Relaxed structures: Li2Fe2PAs

The amount of Mg in Li2Fe2PAs was varied, by putting it in place of one Li atom (next to 4 As, 4 Fe and 1 P) in cells of 48, 24 and 12 atoms. In each cell the atoms and the lattice relaxed.

Mg substituting for Li (next to 4 As, 4 Fe and 1 P) in Li2Fe2PAs (P4mm), 6.25% Mg, relaxed in PBEsol (GPAW):
{"group": "I4mm", "cell": {"a": 10.52, "c": 11.905}, "sites": [["As", "8d", 0, 0.2488, 0.6102], ["As", "8d", 0, 0.2536, 0.1123], ["Fe", "8c", 0.1249, 0.1249, 0.4926], ["Fe", "8c", 0.1253, 0.1253, 0.9969], ["Fe", "16e", 0.1249, 0.3746, 0.4947], ["Li", "2a", 0, 0, 0.6714], ["Li", "4b", 0, 0.5, 0.1718], ["Li", "8c", 0.2487, 0.2487, 0.6717], ["Li", "8d", 0, 0.2488, 0.8312], ["Li", "8d", 0, 0.254, 0.3314], ["Mg", "2a", 0, 0, 0.1708], ["P", "2a", 0, 0, 0.3934], ["P", "2a", 0, 0, 0.8985], ["P", "4b", 0, 0.5, 0.3968], ["P", "8c", 0.2496, 0.2496, 0.8966]]}

Mg substituting for Li (next to 4 As, 4 Fe and 1 P) in Li2Fe2PAs (P4mm), 12.5% Mg, relaxed in PBEsol (GPAW):
{"group": "I4mm", "cell": {"a": 7.458, "c": 11.864}, "sites": [["As", "8c", 0.2457, 0.2457, 0.8613], ["Fe", "8d", 0, 0.2499, 0.7423], ["Fe", "8d", 0, 0.2509, 0.2469], ["Li", "2a", 0, 0, 0.9222], ["Li", "4b", 0, 0.5, 0.4216], ["Li", "8c", 0.2447, 0.2447, 0.0819], ["Mg", "2a", 0, 0, 0.4201], ["P", "2a", 0, 0, 0.1489], ["P", "2a", 0, 0, 0.6431], ["P", "4b", 0, 0.5, 0.1464]]}

Mg substituting for Li (next to 4 As, 4 Fe and 1 P) in Li2Fe2PAs (P4mm), 25% Mg, relaxed in PBEsol (GPAW):
12
Lattice="-3.7575 3.7575 0 -3.7575 -3.7575 0 3.7575 0 5.8774" pbc="T T T"
As -3.758 0 1.301
As 0 0 1.301
Mg -1.879 -1.879 2.017
Li -1.879 1.879 1.996
Li -3.758 0 3.918
Li 0 0 3.918
P -1.879 1.879 4.649
P -1.879 -1.879 4.673
Fe 0.006 -1.879 5.811
Fe -1.879 0.006 5.811
Fe 1.879 -0.006 5.811
Fe -0.006 1.879 5.811
